Relaxed structures: CoCu2

Films of CoCu2 with (001) faces were cut to different thicknesses. Each has the bulk's composition, and bare surfaces. The in-plane lattice was held at the bulk's, and all atoms relaxed.

The (001) surface of CoCu2 (I4/mmm), 5.5 Å film, spin-polarized, relaxed in PBEsol (GPAW):
3
Lattice="2.4591 0 0 0 2.4591 0 0 0 16.6444" pbc="T T F"
Cu 1.23 1.23 6.542
Co 0 0 8.322
Cu 1.23 1.23 10.103

The (001) surface of CoCu2 (I4/mmm), 5.5 Å film, spin-polarized, relaxed in PBE (SIESTA):
3
Lattice="2.4939 0 0 0 2.4939 0 0 0 16.6444" pbc="T T F"
Cu 1.247 1.247 6.51
Co 0 0 8.322
Cu 1.247 1.247 10.135

The (001) surface of CoCu2 (I4/mmm), 11.0 Å film, spin-polarized, relaxed in PBEsol (GPAW):
6
Lattice="2.4591 0 0 0 2.4591 0 0 0 22.1529" pbc="T T F"
Cu 1.23 1.23 6.535
Co 0 0 8.305
Cu 1.23 1.23 10.142
Cu 0 0 12.011
Co 1.23 1.23 13.848
Cu 0 0 15.618

The (001) surface of CoCu2 (I4/mmm), 11.0 Å film, spin-polarized, relaxed in PBE (SIESTA):
6
Lattice="2.4939 0 0 0 2.4939 0 0 0 22.1529" pbc="T T F"
Cu 1.247 1.247 6.468
Co 0 0 8.271
Cu 1.247 1.247 10.131
Cu 0 0 12.022
Co 1.247 1.247 13.882
Cu 0 0 15.685

The (001) surface of CoCu2 (I4/mmm), 16.5 Å film, spin-polarized, relaxed in PBEsol (GPAW):
9
Lattice="2.4591 0 0 0 2.4591 0 0 0 27.6615" pbc="T T F"
Cu 1.23 1.23 6.515
Co 0 0 8.288
Cu 1.23 1.23 10.125
Cu 0 0 11.997
Co 1.23 1.23 13.831
Cu 0 0 15.664
Cu 1.23 1.23 17.536
Co 0 0 19.374
Cu 1.23 1.23 21.147

The (001) surface of CoCu2 (I4/mmm), 16.5 Å film, spin-polarized, relaxed in PBE (SIESTA):
9
Lattice="2.4939 0 0 0 2.4939 0 0 0 27.6615" pbc="T T F"
Cu 1.247 1.247 6.423
Co 0 0 8.226
Cu 1.247 1.247 10.084
Cu 0 0 11.976
Co 1.247 1.247 13.831
Cu 0 0 15.686
Cu 1.247 1.247 17.578
Co 0 0 19.436
Cu 1.247 1.247 21.239

The (001) surface of CoCu2 (I4/mmm), 22.0 Å film, spin-polarized, relaxed in PBEsol (GPAW):
12
Lattice="2.4591 0 0 0 2.4591 0 0 0 33.17" pbc="T T F"
Cu 1.23 1.23 6.516
Co 0 0 8.286
Cu 1.23 1.23 10.12
Cu 0 0 11.991
Co 1.23 1.23 13.821
Cu 0 0 15.65
Cu 1.23 1.23 17.52
Co 0 0 19.349
Cu 1.23 1.23 21.179
Cu 0 0 23.05
Co 1.23 1.23 24.884
Cu 0 0 26.654

The (001) surface of CoCu2 (I4/mmm), 22.0 Å film, spin-polarized, relaxed in PBE (SIESTA):
12
Lattice="2.4939 0 0 0 2.4939 0 0 0 33.17" pbc="T T F"
Cu 1.247 1.247 6.381
Co 0 0 8.183
Cu 1.247 1.247 10.04
Cu 0 0 11.932
Co 1.247 1.247 13.787
Cu 0 0 15.64
Cu 1.247 1.247 17.53
Co 0 0 19.383
Cu 1.247 1.247 21.238
Cu 0 0 23.13
Co 1.247 1.247 24.987
Cu 0 0 26.789
